Pb2Bi2AsPO10 (P1)

This crystal was derived from PbBiPO5 (P-1) by replacing 50% of the P by As in an ordered pattern.

Method
HSE06: hybrid DFT (our DFT code), gave the structure
r2SCAN: meta-GGA DFT (our DFT code), relaxed for itself
DD-r2SCANH+SOC: dielectric-dependent hybrid DFT (our DFT code), at the HSE06 geometry

Computing times, on virtual CPUs of a shared AMD EPYC server
Method | k-points | One run
HSE06 (our DFT code) | 5×4×4 | 1.7 min on 4 CPUs
r2SCAN (our DFT code) | 5×4×4 | 2.8 min on 1 CPU
rMS-RPBEl (VASP) | 5×4×4 | not given
r2SCAN+rVV10 (our DFT code) | 5×4×4 | 71 s on 1 CPU
DD-r2SCANH+SOC (our DFT code) | 3×2×2 | 3.9 min on 4 CPUs
One run is the wall time to compute the 16-atom cell from scratch, at fixed geometry with those k-points, plus any analysis of its bands, orbitals and charges, which differs between methods. One run of DD-r2SCANH+SOC (our DFT code) leaves out the run for its permittivity.

The formation energy's elemental references include orthorhombic P. DD-r2SCANH is a dielectric-dependent global hybrid on r2SCAN, whose share of exact exchange is 1/ε∞. By the cell's electronic permittivity in r2SCAN, 1/ε∞ is 24.8%.

Structure
Triclinic, P1 (No. 1), with a = 6.061 Å, b = 7.080 Å, c = 7.082 Å, α = 105.4°, β = 102.6°, γ = 109.6°
O (0.999, 0.380, 0.773), (0.023, 0.618, 0.220), (0.955, 0.796, 0.590), (0.051, 0.228, 0.429), (0.737, 0.057, 0.016), (0.262, 0.948, 0.992), (0.630, 0.388, 0.335), (0.352, 0.602, 0.676), (0.623, 0.712, 0.204), (0.363, 0.287, 0.768)
As (0.812, 0.629, 0.338)
P (0.191, 0.374, 0.661)
Pb (0.848, 0.662, 0.875), (0.152, 0.321, 0.115)
Bi (0.612, 0.049, 0.266), (0.391, 0.950, 0.743)

Properties
Band gap (eV): HSE06 gives 4.45, r2SCAN gives 3.66, DD-r2SCANH+SOC gives 5.18
Formation energy (eV/atom): HSE06 gives −1.548, r2SCAN gives −1.679
Volume per atom (Å³): HSE06 gives 16.23, r2SCAN gives 15.72
Harmonic-mean electron mass (m_e): HSE06 gives 0.660, r2SCAN gives 0.645

In HSE06 the gap is indirect.

Stability
At 0 K, PBEsol in our DFT code finds no imaginary vibration at the zone centre. Its HSE06 energy of mixing from PbBiPO5 and PbBiAsO5 in the P-1 structure is +3 meV/atom.